GdAgW2O8 (C2/m)

The starting structure is Materials Project mp-1212867.

Method
VASP relaxed the atoms and the lattice in PBE+U, with PBE PAW potentials (O, Ag, Gd, W_sv), a 520 eV cutoff, Gaussian smearing of 0.05 eV, U = 6.2 eV on W d, U = 6 eV on Gd f and 4×4×4 k-points along the computed cell's own vectors. The spins are collinear and spin–orbit coupling is left out, so no moment has an orbital part. An atom's moment is the part within a sphere round it, so the atoms' moments needn't add up to the cell's. In a test, a search of spin orders like the one below ended with antiparallel spins for three in four known antiferromagnets, and with parallel ones for seven in eight ferromagnets.

Computing times, on virtual CPUs of a shared server
Method | k-points | Work | Runs | Total CPU time
PBE+U (VASP) | 4×4×4 | 1 cell of 24 atoms, relaxed | 3 | 7 h
A total includes any relaxation, mostly from another method's geometry, and further runs for band edges, spin states, other properties or references, whose cells and meshes can differ.

The PBE+U formation energy is against the pure elements, each relaxed by the same method but with no U on W. It includes the fitted corrections of Wang et al. (2021) that the Materials Project uses: −0.687 eV for each O and −4.438 eV for each W. In a test on known compounds, such values lay typically 0.05 eV per atom from measured enthalpies, and over 0.18 in one case of ten. It doesn't show whether the crystal is stable against other compounds.

Structure
The crystal is monoclinic (C2/m). Its 24-atom cell in JSON:
{"lattice_angstrom": [[5.0889, -5.5113, 0.0008], [5.0889, 5.5113, 0.0008], [-4.4772, 0.0, 5.8204]], "species": ["O", "O", "O", "O", "O", "O", "O", "O", "O", "O", "O", "O", "O", "O", "O", "O", "Ag", "Ag", "Gd", "Gd", "W", "W", "W", "W"], "fractional": [[0.1036, 0.3513, 0.7618], [0.8964, 0.6487, 0.2382], [0.6487, 0.8964, 0.2382], [0.3513, 0.1036, 0.7618], [0.2113, 0.6905, 0.6463], [0.7887, 0.3095, 0.3537], [0.3095, 0.7887, 0.3537], [0.6905, 0.2113, 0.6463], [0.9526, 0.6983, 0.9073], [0.0474, 0.3017, 0.0927], [0.3017, 0.0474, 0.0927], [0.6983, 0.9526, 0.9073], [0.98, 0.98, 0.6597], [0.02, 0.02, 0.3403], [0.5528, 0.5528, 0.8548], [0.4472, 0.4472, 0.1452], [0.6851, 0.6851, 0.5229], [0.3149, 0.3149, 0.4771], [0.2984, 0.7016, 0.0], [0.7016, 0.2984, 0.0], [0.2152, 0.2152, 0.9736], [0.7848, 0.7848, 0.0264], [0.1601, 0.8399, 0.5], [0.8399, 0.1601, 0.5]]}

Spin moments in μB, in the same order of atoms:
PBE+U: −0.01 −0.01 −0.01 −0.01 −0.01 −0.01 −0.01 −0.01 −0.01 −0.01 −0.01 −0.01 0.00 0.00 −0.01 −0.01 0.00 0.00 6.84 6.84 0.00 0.00 0.00 0.00

Results
Property | Method and value
Net spin moment of the 24-atom cell | PBE+U gives 14.00 μB
Formation energy | PBE+U gives −2.373 eV/atom
Volume | PBE+U gives 13.61 Å³ per atom

In PBE+U the state given has parallel spins, and a gap at the computed k-points. Its spins started with sizes of 7 μB on Gd and 0.6 μB on W. The crystal was first relaxed from a start with parallel spins, and one other pattern of signs was then tried at that geometry. The first state is the one given. The other had antiparallel spins that cancel, and lay within 1 meV per atom of Gd of it, above or below. So small a difference leaves the true order open. The relaxation kept the symmetry of the atoms and their starting spins. Any distortions of under 0.02 Å were then averaged out.